Al3GaP2AsSb (Pmm2)

This crystal was derived from Ga4P2AsSb (Pmm2; itself made from In2PAs by substitution) by replacing 75% of the Ga by Al in an ordered pattern.

Our DFT code relaxed the cell in HSE06, with our DFT code's soft PAW datasets, plane waves to 420 eV, Gaussian smearing of 0.02 eV. A copy was also relaxed with r2SCAN (our DFT code) and PBEsol+D3(BJ)-ATM+SOC (our DFT code).

Computing times, on virtual CPUs of a shared AMD EPYC server
Method | k-points | One run
HSE06 (our DFT code) | 7×3×5 | 52 s on 2 CPUs
r2SCAN (our DFT code) | 7×3×5 | 32 s on 1 CPU
PBEsol+D3(BJ)-ATM+SOC (our DFT code) | 7×3×5 | 62 s on 1 CPU
SCAN (VASP) | 7×3×5 | not given
MN15-L (VASP) | 7×3×5 | not given
HISS (our DFT code) | 4×2×3 | 74 s on 1 CPU
One run is the wall time to compute the 8-atom cell from scratch, at fixed geometry with those k-points, plus any analysis of its bands, orbitals and charges, which differs between methods. Semilocal runs correct the energies, forces and stresses of HISS (our DFT code) for a coarse k-mesh, and a single run's time leaves them out.

The formation energy's elemental references include orthorhombic P.

The crystal is orthorhombic (Pmm2). Its primitive cell in extended XYZ format, in Å:
8
Lattice="4.0246 0 0 0 8.064 0 0 0 5.6908" pbc="T T T"
P 0 6.117 2.848
P 0 1.947 2.848
Ga 0 0 1.419
Al 2.012 6.159 4.165
Al 0 4.032 1.637
Al 2.012 1.905 4.165
As 2.012 0 5.686
Sb 2.012 4.032 5.687

Ga has 2 As at 2.46 and 2 P at 2.42 Å.

Method | Band gap (eV) | Formation energy (eV/atom) | Volume per atom (Å³) | Harmonic-mean electron mass (m_e)
HSE06 | 1.25 | −0.500 | 23.09 | n/a
r2SCAN | 0.95 | −0.499 | 23.08 | 0.284
PBEsol+D3(BJ)-ATM+SOC | 0.45 | −0.291 | 22.37 | 0.270

In HSE06 the gap is indirect.

At 0 K, HSE06 finds no imaginary vibration at the zone centre. Its HSE06 energy of mixing from Ga4P2AsSb and Al4P2AsSb in the Pmm2 structure is +10 meV/atom.